Crystal record: Ta2Ti2Ir3Rh (Fmmm)

This crystal was built from TaMnIr2 (P4/mmm) by replacing 25% of the Ir by Rh in an ordered pattern, then replacing Mn by Ti.

The geometry is from r2SCAN (our DFT code, 500 eV cutoff) under symmetry constraints. Values from the hybrid HSE06 (our DFT code) and PBEsol (our DFT code) follow a separate relaxation.

Computing times, on virtual CPUs of a shared AMD EPYC server
Method | k-points | One run
r2SCAN (our DFT code) | 9×9×9 | 97 s on 1 CPU
PBEsol (our DFT code) | 9×9×9 | 62 s on 1 CPU
HLE17 (VASP) | 9×9×9 | not given
r2SCAN (our DFT code, second run) | 9×9×9 | 54 s on 1 CPU
HSE06 (our DFT code) | 7×7×7 | 38 s on 8 CPUs
One run is the wall time to compute the 8-atom cell from scratch, at fixed geometry with those k-points, plus any analysis of its bands, orbitals and charges, which differs between methods.

A machine-learned potential finds that this structure, once disturbed, distorts and gains at least 12 meV per atom. HSE06 tends to make a metal's bands too wide and its moments too large, so a GGA is often nearer to measurement. The density of states is a broadened average over interpolated bands, and can be 20% or more from the value at the Fermi level itself.

The crystal is orthorhombic (Fmmm). Its primitive cell in extended XYZ format, in Å:
8
Lattice="4.0893 0 3.6612 0 4.1045 3.6612 -4.0893 0 3.6612" pbc="T T T"
Ti -2.045 2.052 3.661
Ti 2.045 2.052 3.661
Ta 0 0 0
Ta 0 0 3.661
Rh 0 2.052 1.831
Ir 0 2.052 5.492
Ir 2.045 0 1.831
Ir -2.045 0 1.831

Property | Method and value
Formation energy (eV/atom) | r2SCAN gives −0.724, HSE06 gives −0.802, PBEsol gives −0.663
Volume per atom (Å³) | r2SCAN gives 15.36, HSE06 gives 15.27, PBEsol gives 15.11
Bulk modulus (GPa) | PBEsol gives 263
Density of states at E_F (states/eV per atom) | r2SCAN gives 0.89, HSE06 gives 0.67, PBEsol gives 0.94
Shear modulus (GPa) | PBEsol gives 86
Debye temperature from elasticity (K) | PBEsol gives 318

It has no band gap in r2SCAN, and the states at the Fermi level are mainly Ti d and Ta d. It has none in HSE06 either.

At 0 K, r2SCAN finds no imaginary vibration at the zone centre, though HSE06 finds it unstable, with imaginary vibration at the zone centre (down to 41i cm⁻¹).